BaSr3Bi2S (I4mm)

This crystal was modelled from Sr4Bi2O (I4mm) by replacing O by S, then replacing 25% of the Sr by Ba in an ordered pattern.

How was it computed?
HSE06: hybrid DFT (our DFT code), gave the structure
r2SCAN: meta-GGA DFT (our DFT code), relaxed for itself
r2SCAN+SOC: meta-GGA DFT (our DFT code), relaxed for itself

Computing times, on virtual CPUs of a shared AMD EPYC server
Method | k-points | One run
HSE06 (our DFT code) | 5×5×5 | 77 s on 4 CPUs
r2SCAN (our DFT code) | 5×5×5 | 60 s on 1 CPU
r2SCAN+SOC (our DFT code) | 5×5×5 | 64 s on 2 CPUs
DD-r2SCANH (our DFT code) | 3×3×3 | 52 s on 2 CPUs
One run is the wall time to compute the 7-atom cell from scratch, at fixed geometry with those k-points, plus any analysis of its bands, orbitals and charges, which differs between methods. One run of DD-r2SCANH (our DFT code) leaves out the run for its permittivity.

A machine-learned potential finds that this structure, once disturbed, distorts and gains at least 10 meV per atom. The formation energy's elemental references include the S8 molecule.

Where are the atoms?
The crystal is tetragonal (I4mm). Its primitive cell in POSCAR format:
BaSr3Bi2S
1.0
0 -5.5196 0
-5.5196 0 0
2.7598 -2.7598 -8.97
S Ba Sr Bi
1 1 3 2
Direct
0.1696 0.8304 0.6608
0.9867 0.0133 0.0267
0.3379 0.6621 0.3243
0.6642 0.8358 0.6716
0.1642 0.3358 0.6716
0.5288 0.4712 0.9424
0.7935 0.2065 0.413

What does the calculation predict?
Property | HSE06 | r2SCAN | r2SCAN+SOC
Band gap (eV) | 1.03 | 1.03 | 0.62
Formation energy (eV/atom) | −1.393 | −1.480 | −1.460
Volume per atom (Å³) | 39.04 | 39.19 | 39.18
Harmonic-mean electron mass (m_e) | n/a | 0.117 | 0.264

In HSE06 the gap is direct. The hybrid DD-r2SCANH in our DFT code disagrees on the band gap, giving 1.43 eV. PBEsol+D4 in our DFT code has no result, as its dispersion term jumps near this geometry.

What is known of its stability?
At 0 K, local-orbital AM05 in the program SIESTA finds no imaginary vibration at the zone centre, though the machine-learned potential PET-OMat-S finds it unstable, with imaginary vibration in a supercell of 28 atoms (down to 29i cm⁻¹).